Relaxed structures: TiPd

Films of TiPd were cut with (001), (100) or (110) faces. Each has the bulk's composition, and bare surfaces. The in-plane lattice was held at the bulk's, and all atoms relaxed.

The (001) surface of TiPd (Pmma), 9.8 Å film, relaxed in PBE (Quantum ESPRESSO):
8
Lattice="4.5898 0 0 0 2.803 0 0 0 20.8082" pbc="T T F"
Ti 1.147 0 6.607
Pd 3.442 1.401 7.034
Pd 1.147 1.401 8.917
Ti 3.442 0 9.368
Ti 1.147 0 11.441
Pd 3.442 1.401 11.891
Pd 1.147 1.401 13.774
Ti 3.442 0 14.201

The (100) surface of TiPd (Pmma), 11.5 Å film, relaxed in PBE (Quantum ESPRESSO):
10
Lattice="2.803 0 0 0 4.8971 0 0 0 22.1732" pbc="T T F"
Pd 1.401 1.065 6.53
Ti 0 3.515 6.546
Ti 0 1.385 8.766
Pd 1.401 3.914 8.809
Pd 1.401 0.855 11.087
Ti 0 3.336 11.087
Ti 0 1.385 13.407
Pd 1.401 3.914 13.364
Pd 1.401 1.065 15.643
Ti 0 3.515 15.627

The (110) surface of TiPd (Pmma), 9.6 Å film, relaxed in PBE (Quantum ESPRESSO):
16
Lattice="5.378 0 0 0 4.8971 0 0 0 21.3633" pbc="T T F"
Pd 1.597 3.678 6.631
Ti 4.313 3.19 6.772
Pd 4.986 0.832 7.632
Ti 2.267 1.172 7.559
Ti 0.566 3.354 8.969
Pd 3.212 3.961 8.96
Pd 1.224 0.89 10.011
Ti 3.902 1.476 10.001
Ti 1.937 3.421 11.362
Pd 4.614 4.007 11.352
Pd 2.627 0.937 12.403
Ti 5.273 1.543 12.395
Pd 0.853 4.065 13.731
Ti 3.572 3.725 13.804
Ti 1.526 1.707 14.592
Pd 4.242 1.219 14.732
